Relaxed structures: K2LiAlF6

In K2LiAlF6, every Al atom was replaced by Sc, Ga or In. Each began in the structure of K2LiAlF6, and the atoms and the lattice relaxed within its symmetry.

K2LiAlF6 (Fm-3m), relaxed in r2SCAN (VASP):
{"group": "Fm-3m", "cell": {"a": 7.797}, "sites": [["Al", "4b", 0, 0, 0.5], ["F", "24e", 0, 0, 0.2666], ["K", "8c", 0.25, 0.25, 0.25], ["Li", "4a", 0, 0, 0]]}

K2LiAlF6 (Fm-3m), relaxed in PBEsol (VASP):
{"group": "Fm-3m", "cell": {"a": 7.83}, "sites": [["Al", "4b", 0, 0, 0.5], ["F", "24e", 0, 0, 0.2666], ["K", "8c", 0.25, 0.25, 0.25], ["Li", "4a", 0, 0, 0]]}

K2LiAlF6 (Fm-3m), relaxed in optPBE-vdW (VASP):
{"group": "Fm-3m", "cell": {"a": 7.929}, "sites": [["Al", "4b", 0, 0, 0.5], ["F", "24e", 0, 0, 0.267], ["K", "8c", 0.25, 0.25, 0.25], ["Li", "4a", 0, 0, 0]]}

K2LiScF6 (Fm-3m), relaxed in r2SCAN (VASP):
{"group": "Fm-3m", "cell": {"a": 8.107}, "sites": [["F", "24e", 0, 0, 0.2512], ["K", "8c", 0.25, 0.25, 0.25], ["Li", "4a", 0, 0, 0], ["Sc", "4b", 0, 0, 0.5]]}

K2LiScF6 (Fm-3m), relaxed in PBEsol (VASP):
{"group": "Fm-3m", "cell": {"a": 8.121}, "sites": [["F", "24e", 0, 0, 0.2524], ["K", "8c", 0.25, 0.25, 0.25], ["Li", "4a", 0, 0, 0], ["Sc", "4b", 0, 0, 0.5]]}

K2LiScF6 (Fm-3m), relaxed in optPBE-vdW (VASP):
{"group": "Fm-3m", "cell": {"a": 8.224}, "sites": [["F", "24e", 0, 0, 0.2526], ["K", "8c", 0.25, 0.25, 0.25], ["Li", "4a", 0, 0, 0], ["Sc", "4b", 0, 0, 0.5]]}

K2LiGaF6 (Fm-3m), relaxed in r2SCAN (VASP):
{"group": "Fm-3m", "cell": {"a": 7.918}, "sites": [["F", "24e", 0, 0, 0.2592], ["Ga", "4b", 0, 0, 0.5], ["K", "8c", 0.25, 0.25, 0.25], ["Li", "4a", 0, 0, 0]]}

K2LiGaF6 (Fm-3m), relaxed in optPBE-vdW (VASP):
{"group": "Fm-3m", "cell": {"a": 8.052}, "sites": [["F", "24e", 0, 0, 0.2594], ["Ga", "4b", 0, 0, 0.5], ["K", "8c", 0.25, 0.25, 0.25], ["Li", "4a", 0, 0, 0]]}

K2LiInF6 (Fm-3m), relaxed in r2SCAN (VASP):
{"group": "Fm-3m", "cell": {"a": 8.2}, "sites": [["F", "24e", 0, 0, 0.2468], ["In", "4b", 0, 0, 0.5], ["K", "8c", 0.25, 0.25, 0.25], ["Li", "4a", 0, 0, 0]]}

K2LiInF6 (Fm-3m), relaxed in PBEsol (VASP):
{"group": "Fm-3m", "cell": {"a": 8.23}, "sites": [["F", "24e", 0, 0, 0.2474], ["In", "4b", 0, 0, 0.5], ["K", "8c", 0.25, 0.25, 0.25], ["Li", "4a", 0, 0, 0]]}

K2LiInF6 (Fm-3m), relaxed in optPBE-vdW (VASP):
{"group": "Fm-3m", "cell": {"a": 8.334}, "sites": [["F", "24e", 0, 0, 0.2475], ["In", "4b", 0, 0, 0.5], ["K", "8c", 0.25, 0.25, 0.25], ["Li", "4a", 0, 0, 0]]}

K2LiGaF6 (Fm-3m), held on the lattice of K2LiAlF6, relaxed in r2SCAN (VASP):
{"group": "Fm-3m", "cell": {"a": 7.798}, "sites": [["F", "24e", 0, 0, 0.2568], ["Ga", "4b", 0, 0, 0.5], ["K", "8c", 0.25, 0.25, 0.25], ["Li", "4a", 0, 0, 0]]}

K2LiGaF6 (Fm-3m), held on the lattice of K2LiAlF6, relaxed in PBEsol (VASP):
{"group": "Fm-3m", "cell": {"a": 7.83}, "sites": [["F", "24e", 0, 0, 0.2573], ["Ga", "4b", 0, 0, 0.5], ["K", "8c", 0.25, 0.25, 0.25], ["Li", "4a", 0, 0, 0]]}

K2LiGaF6 (Fm-3m), held on the lattice of K2LiAlF6, relaxed in optPBE-vdW (VASP):
{"group": "Fm-3m", "cell": {"a": 7.929}, "sites": [["F", "24e", 0, 0, 0.2572], ["Ga", "4b", 0, 0, 0.5], ["K", "8c", 0.25, 0.25, 0.25], ["Li", "4a", 0, 0, 0]]}
